Relaxed structures: Ge6Si5C

In Ge6Si5C, one Si atom in 10 (site 2 of 5) was replaced by Al, P or As. All runs used one cell of 24 atoms, in which the atoms and the lattice relaxed.

Ge6Si5C (Pm), relaxed in HSEsol:
{"group": "Pm", "cell": {"a": 6.567, "b": 3.789, "c": 9.285, "beta": 90.19}, "sites": [["C", "1a", 0.6558, 0, 0.1683], ["Ge", "1a", 0.0036, 0, 0.757], ["Ge", "1a", 0.6649, 0, 0.3855], ["Ge", "1b", 0.1752, 0.5, 0.1664], ["Ge", "1b", 0.4997, 0.5, 0.489], ["Ge", "1b", 0.7999, 0.5, 0.1012], ["Ge", "1b", 0.8223, 0.5, 0.8425], ["Si", "1a", 0.3472, 0, 0.8383], ["Si", "1a", 0.3774, 0, 0.0934], ["Si", "1a", 0.9941, 0, 0.4969], ["Si", "1b", 0.161, 0.5, 0.4188], ["Si", "1b", 0.4988, 0.5, 0.7426]]}

Al substituting for Si (site 2 of 5) in Ge6Si5C (Pm), 1 in 10, relaxed in r2SCAN:
24
Lattice="0 -7.6447 0 -6.6136 -3.8224 -0.0016 -0.0023 3.8224 -9.4365" pbc="T T T"
Si -4.125 0 -8.557
Si -4.081 -3.822 -8.501
Ge -1.305 -1.908 -8.494
Ge -1.305 1.908 -8.494
Ge -5.443 -5.724 -7.841
C -2.252 -3.822 -7.818
Ge -5.443 -1.921 -7.841
C -2.289 0 -7.845
Ge -2.184 -3.822 -5.813
Ge -2.222 0 -5.802
Si -5.556 -5.741 -5.483
Si -5.556 -1.903 -5.483
Ge -3.308 -5.713 -4.83
Ge -3.308 -1.932 -4.83
Si -0.044 -3.822 -4.721
Si -0.04 0 -4.748
Si -3.326 -5.695 -2.477
Si -3.326 -1.949 -2.477
Ge -6.61 -7.645 -2.326
Ge -6.608 -3.822 -2.307
Al -4.318 -7.645 -1.48
Ge -1.209 -5.724 -1.5
Si -4.324 -3.822 -1.528
Ge -1.209 -1.921 -1.5

Al substituting for Si (site 2 of 5) in Ge6Si5C (Pm), 1 in 10, relaxed in PBEsol:
24
Lattice="0 -7.6254 0 -6.5966 -3.8127 -0.0051 -0.0072 3.8127 -9.4317" pbc="T T T"
Si -4.104 0 -8.552
Si -4.055 -3.813 -8.488
Ge -1.318 -1.904 -8.482
Ge -1.318 1.904 -8.482
Ge -5.435 -5.709 -7.851
Ge -5.435 -1.916 -7.851
C -2.233 -3.813 -7.817
C -2.276 0 -7.845
Ge -2.172 -3.813 -5.819
Ge -2.218 0 -5.811
Si -5.552 -5.727 -5.488
Si -5.552 -1.898 -5.488
Ge -3.304 -5.697 -4.841
Ge -3.304 -1.929 -4.841
Si -0.047 -3.813 -4.706
Si -0.048 0 -4.739
Si -3.328 -5.679 -2.491
Si -3.328 -1.946 -2.491
Ge -6.586 -7.625 -2.315
Ge -6.593 -3.813 -2.302
Al -4.293 -7.625 -1.466
Ge -1.22 -5.709 -1.492
Si -4.312 -3.813 -1.521
Ge -1.22 -1.917 -1.492

Al substituting for Si (site 2 of 5) in Ge6Si5C (Pm), 1 in 10, relaxed in HSE06:
24
Lattice="0 -7.6302 0 -6.6075 -3.8151 -0.0015 -0.0022 3.8151 -9.4527" pbc="T T T"
Si -4.114 0 -8.57
Si -4.068 -3.815 -8.513
Ge -1.308 -1.905 -8.504
Ge -1.308 1.905 -8.504
Ge -5.438 -5.713 -7.851
Ge -5.438 -1.917 -7.851
C -2.28 0 -7.86
C -2.24 -3.815 -7.832
Ge -2.181 -3.815 -5.832
Ge -2.221 0 -5.822
Si -5.555 -5.731 -5.492
Si -5.555 -1.899 -5.492
Ge -3.307 -5.702 -4.842
Ge -3.307 -1.928 -4.842
Si -0.044 0 -4.755
Si -0.048 -3.815 -4.728
Si -3.326 -5.681 -2.489
Si -3.326 -1.949 -2.489
Ge -6.602 -7.63 -2.333
Ge -6.6 -3.815 -2.313
Al -4.304 -7.63 -1.472
Ge -1.214 -5.715 -1.496
Si -4.319 -3.815 -1.524
Ge -1.214 -1.915 -1.496

Al substituting for Si (site 2 of 5) in Ge6Si5C (Pm), 1 in 10, relaxed in HSEsol:
24
Lattice="0 -7.5716 0 -6.5619 -3.7858 -0.0024 -0.0034 3.7858 -9.3959" pbc="T T T"
Si -4.04 -3.786 -8.458
Ge -1.301 -1.891 -8.452
Si -4.086 0 -8.519
Ge -1.301 1.891 -8.452
Ge -5.406 -5.67 -7.807
C -2.216 -3.786 -7.787
Ge -5.406 -1.902 -7.807
C -2.258 0 -7.815
Ge -2.161 -3.786 -5.8
Ge -2.202 0 -5.791
Si -5.516 -5.687 -5.461
Si -5.516 -1.884 -5.461
Ge -3.28 -5.658 -4.822
Ge -3.28 -1.914 -4.822
Si -0.05 -3.786 -4.69
Si -0.047 0 -4.719
Si -3.302 -5.639 -2.485
Si -3.302 -1.933 -2.485
Ge -6.559 -3.786 -2.295
Ge -0.003 -3.786 -2.31
Al -4.28 -7.572 -1.461
Ge -1.21 -5.673 -1.481
Si -4.292 -3.786 -1.516
Ge -1.21 -1.899 -1.481

P substituting for Si (site 2 of 5) in Ge6Si5C (Pm), 1 in 10, relaxed in r2SCAN:
24
Lattice="0 -7.6637 0 -6.6025 -3.8319 0.0051 0.0072 3.8319 -9.2814" pbc="T T T"
Si -4.116 -3.832 -8.406
Si -4.095 0 -8.404
Ge -1.349 -1.909 -8.273
Ge -1.349 1.909 -8.273
Ge -5.439 -5.755 -7.78
Ge -5.439 -1.909 -7.78
C -2.296 -3.832 -7.736
C -2.274 0 -7.724
Ge -2.229 -3.832 -5.686
Ge -2.2 0 -5.7
Si -5.526 -5.737 -5.421
Si -5.526 -1.927 -5.421
Ge -3.306 -5.767 -4.732
Si -0.018 -3.832 -4.734
Ge -3.306 -1.896 -4.732
Si -0.021 0 -4.695
Si -3.28 -5.749 -2.366
Si -3.28 -1.915 -2.366
Ge -6.567 -3.832 -2.269
Ge -0.017 -3.832 -2.296
P -4.299 -7.664 -1.504
Si -4.313 -3.832 -1.483
Ge -1.144 -5.771 -1.409
Ge -1.144 -1.893 -1.409

P substituting for Si (site 2 of 5) in Ge6Si5C (Pm), 1 in 10, relaxed in PBEsol:
24
Lattice="0 -7.6429 0 -6.5925 -3.8214 0.0041 0.0058 3.8214 -9.2666" pbc="T T T"
Si -4.104 -3.821 -8.396
Si -4.078 0 -8.388
Ge -1.361 -1.905 -8.248
Ge -1.361 1.905 -8.248
Ge -5.437 -5.741 -7.782
Ge -5.437 -1.902 -7.782
C -2.291 -3.821 -7.725
C -2.264 0 -7.711
Ge -2.229 -3.821 -5.683
Ge -2.194 0 -5.697
Si -5.523 -5.721 -5.419
Si -5.523 -1.922 -5.419
Ge -3.304 -5.753 -4.729
Si -0.023 -3.821 -4.728
Ge -3.304 -1.889 -4.729
Si -0.024 0 -4.683
Si -3.274 -5.735 -2.366
Si -3.274 -1.908 -2.366
Ge -6.551 -3.821 -2.261
Ge -0.012 -3.821 -2.289
P -4.29 -7.643 -1.502
Si -4.299 -3.821 -1.476
Ge -1.143 -5.756 -1.397
Ge -1.143 -1.887 -1.397

P substituting for Si (site 2 of 5) in Ge6Si5C (Pm), 1 in 10, relaxed in HSE06:
24
Lattice="0 -7.663 0 -6.5976 -3.8315 0.0073 0.0103 3.8315 -9.2802" pbc="T T T"
Si -4.107 -3.832 -8.403
Si -4.084 0 -8.4
Ge -1.357 -1.909 -8.263
Ge -1.357 1.909 -8.263
Ge -5.436 -5.756 -7.78
Ge -5.436 -1.907 -7.78
C -2.287 -3.832 -7.737
C -2.264 0 -7.724
Ge -2.226 -3.832 -5.692
Ge -2.196 0 -5.707
Si -5.522 -5.735 -5.42
Si -5.522 -1.928 -5.42
Ge -3.301 -5.767 -4.734
Si -0.015 -3.832 -4.735
Ge -3.301 -1.896 -4.734
Si -0.021 0 -4.694
Si -3.277 -5.75 -2.364
Si -3.277 -1.913 -2.364
Ge -6.559 -3.832 -2.266
Ge -0.012 -3.832 -2.294
P -4.295 -7.663 -1.503
Si -4.306 -3.832 -1.478
Ge -1.141 -5.771 -1.402
Ge -1.141 -1.892 -1.402

P substituting for Si (site 2 of 5) in Ge6Si5C (Pm), 1 in 10, relaxed in HSEsol:
24
Lattice="0 -7.6097 0 -6.5513 -3.8048 0.005 0.007 3.8048 -9.2165" pbc="T T T"
Si -4.083 -3.805 -8.35
Si -4.058 0 -8.342
Ge -1.351 -1.896 -8.205
Ge -1.351 1.896 -8.205
Ge -5.406 -5.715 -7.733
C -2.27 -3.805 -7.685
Ge -5.406 -1.895 -7.733
C -2.245 0 -7.672
Ge -2.21 -3.805 -5.656
Ge -2.179 0 -5.67
Si -5.485 -5.695 -5.385
Si -5.485 -1.915 -5.385
Ge -3.275 -5.727 -4.708
Si -0.019 -3.805 -4.698
Ge -3.275 -1.882 -4.708
Si -0.025 0 -4.654
Si -3.253 -5.71 -2.355
Si -3.253 -1.9 -2.355
Ge -0.012 -3.805 -2.272
Ge -6.517 -3.805 -2.245
P -4.267 -7.61 -1.498
Si -4.278 -3.805 -1.471
Ge -1.134 -5.73 -1.388
Ge -1.134 -1.88 -1.388

As substituting for Si (site 2 of 5) in Ge6Si5C (Pm), 1 in 10, relaxed in r2SCAN:
24
Lattice="0 -7.6982 0 -6.6212 -3.8491 0.0048 0.0068 3.8491 -9.3209" pbc="T T T"
Si -4.125 -3.849 -8.375
Si -4.107 0 -8.439
Ge -1.354 -1.915 -8.308
Ge -1.354 1.915 -8.308
Ge -5.455 -5.787 -7.795
C -2.292 -3.849 -7.765
Ge -5.455 -1.912 -7.795
C -2.282 0 -7.757
Ge -2.223 -3.849 -5.725
Ge -2.206 0 -5.727
Si -5.542 -5.768 -5.432
Si -5.542 -1.931 -5.432
Ge -3.306 -5.783 -4.771
Ge -3.306 -1.916 -4.771
Si -0.023 -3.849 -4.749
Si -0.02 0 -4.717
Si -3.265 -5.724 -2.406
Si -3.265 -1.974 -2.406
Ge -6.59 -3.849 -2.284
Ge -0.079 -3.849 -2.322
As -4.327 -7.698 -1.516
Si -4.327 -3.849 -1.492
Ge -1.15 -5.8 -1.413
Ge -1.15 -1.898 -1.413

As substituting for Si (site 2 of 5) in Ge6Si5C (Pm), 1 in 10, relaxed in PBEsol:
24
Lattice="0 -7.6778 0 -6.6117 -3.8389 0.0036 0.0051 3.8389 -9.3069" pbc="T T T"
Si -4.114 -3.839 -8.363
Si -4.09 0 -8.424
Ge -1.366 -1.912 -8.284
Ge -1.366 1.912 -8.284
Ge -5.453 -5.773 -7.795
C -2.284 -3.839 -7.755
Ge -5.453 -1.904 -7.795
C -2.273 0 -7.746
Ge -2.221 -3.839 -5.724
Ge -2.2 0 -5.725
Si -5.54 -5.752 -5.429
Si -5.54 -1.925 -5.429
Ge -3.304 -5.768 -4.77
Ge -3.304 -1.909 -4.77
Si -0.028 -3.839 -4.741
Si -0.023 0 -4.708
Si -3.258 -5.709 -2.408
Si -3.258 -1.969 -2.408
Ge -6.575 -3.839 -2.278
Ge -0.081 -3.839 -2.314
As -4.319 -7.678 -1.514
Si -4.315 -3.839 -1.485
Ge -1.15 -5.788 -1.4
Ge -1.15 -1.89 -1.4

As substituting for Si (site 2 of 5) in Ge6Si5C (Pm), 1 in 10, relaxed in HSE06:
24
Lattice="0 -7.6978 0 -6.6156 -3.8489 0.0058 0.0081 3.8489 -9.321" pbc="T T T"
Si -4.117 -3.849 -8.374
Si -4.096 0 -8.436
Ge -1.363 -1.915 -8.301
Ge -1.363 1.915 -8.301
Ge -5.453 -5.788 -7.796
C -2.283 -3.849 -7.768
Ge -5.453 -1.91 -7.796
C -2.273 0 -7.759
Ge -2.221 -3.849 -5.733
Ge -2.203 0 -5.735
Si -5.539 -5.767 -5.432
Si -5.539 -1.931 -5.432
Ge -3.302 -5.783 -4.773
Si -0.022 -3.849 -4.75
Ge -3.302 -1.915 -4.773
Si -0.021 0 -4.718
Si -3.262 -5.726 -2.405
Si -3.262 -1.972 -2.405
Ge -6.582 -3.849 -2.283
Ge -0.074 -3.849 -2.321
As -4.321 -7.698 -1.515
Si -4.32 -3.849 -1.488
Ge -1.148 -5.801 -1.408
Ge -1.148 -1.897 -1.408

As substituting for Si (site 2 of 5) in Ge6Si5C (Pm), 1 in 10, relaxed in HSEsol:
24
Lattice="0 -7.6436 0 -6.5683 -3.8218 0.0036 0.005 3.8218 -9.2553" pbc="T T T"
Si -4.07 0 -8.377
Si -4.093 -3.822 -8.321
Ge -1.358 -1.903 -8.24
Ge -1.358 1.903 -8.24
Ge -5.421 -5.746 -7.747
C -2.265 -3.822 -7.715
Ge -5.421 -1.897 -7.747
C -2.253 0 -7.705
Ge -2.205 -3.822 -5.696
Ge -2.186 0 -5.698
Si -5.5 -5.725 -5.396
Si -5.5 -1.918 -5.396
Ge -3.276 -5.743 -4.746
Si -0.026 -3.822 -4.711
Ge -3.276 -1.901 -4.746
Si -0.025 0 -4.678
Si -3.238 -5.686 -2.395
Si -3.238 -1.958 -2.395
Ge -6.539 -3.822 -2.262
Ge -0.074 -3.822 -2.297
As -4.291 -7.644 -1.509
Si -4.292 -3.822 -1.48
Ge -1.141 -5.759 -1.392
Ge -1.141 -1.885 -1.392
